Relaxed structures: GeSiN2O

One point defect at a time was put into GeSiN2O: N vacancy (next to 2 Ge and 1 Si); O vacancy (next to 2 Ge). The perfect cell has 30 atoms. Its lattice was held, and the atoms relaxed.

A neutral N vacancy (next to 2 Ge and 1 Si) in GeSiN2O (Cm), 30-atom cell, spin-polarized, relaxed in LDA (VASP):
29
Lattice="-5.3494 -0.0364 4.9669 2.3531 -4.8042 4.9669 2.929 4.732 4.967" pbc="T T T"
O 0.545 0.9 1.579
Ge 0.933 -1.623 3.608
O -0.796 -1.391 3.807
Ge -1.751 0.111 3.765
O 2.151 3.473 3.808
N 1.964 -0.36 4.401
N -3.414 -0.34 4.422
N 1.249 -3.194 4.466
Si -0.978 1.54 5.96
Si -3.598 -0.141 6.11
Si 1.768 -0.121 6.089
Si 1.46 -3.223 6.172
O 0.496 0.908 6.23
N -3.932 -1.677 6.815
N -2.135 0.523 6.764
N 3.19 0.534 6.82
N -1 3.094 6.757
N 0.274 -4.236 6.931
N 1.396 -1.634 6.861
Ge -1.837 0.075 8.531
Ge -1.482 3.134 8.531
Ge 3.496 0.091 8.572
Ge 0.941 -1.64 8.684
O -0.791 -1.304 8.814
N 1.943 -0.285 9.424
N -1.186 1.547 9.369
Si 1.78 -0.127 11.13
Si -0.932 1.49 11.063
O 0.498 0.822 11.473

A neutral O vacancy (next to 2 Ge) in GeSiN2O (Cm), 30-atom cell, relaxed in LDA (VASP):
29
Lattice="-5.3494 -0.0364 4.9669 2.3531 -4.8042 4.9669 2.929 4.732 4.967" pbc="T T T"
O 0.587 0.948 1.516
Ge 0.97 -1.595 3.614
Ge -1.86 0.157 3.614
O 2.146 3.468 3.894
O -0.672 -1.085 3.975
N 1.181 -3.203 4.435
N 2.178 -0.494 4.415
N -3.394 -0.371 4.435
N -1.414 1.729 4.415
Si 1.466 -3.224 6.13
Si -3.54 -0.126 6.13
Si 1.809 -0.142 6.055
Si -0.934 1.556 6.055
O 0.56 0.905 6.229
N 0.272 -4.287 6.81
N -3.958 -1.669 6.81
N 1.318 -1.631 6.813
N -2.048 0.452 6.813
N 3.215 0.487 6.833
N -0.998 3.095 6.833
Ge 0.638 -1.454 8.536
Ge -1.586 -0.078 8.536
Ge 3.442 0.042 8.59
Ge -1.498 3.099 8.59
N 1.859 -0.363 9.395
N -1.154 1.502 9.395
Si 1.739 -0.173 11.09
Si -0.931 1.48 11.09
O 0.512 0.827 11.496
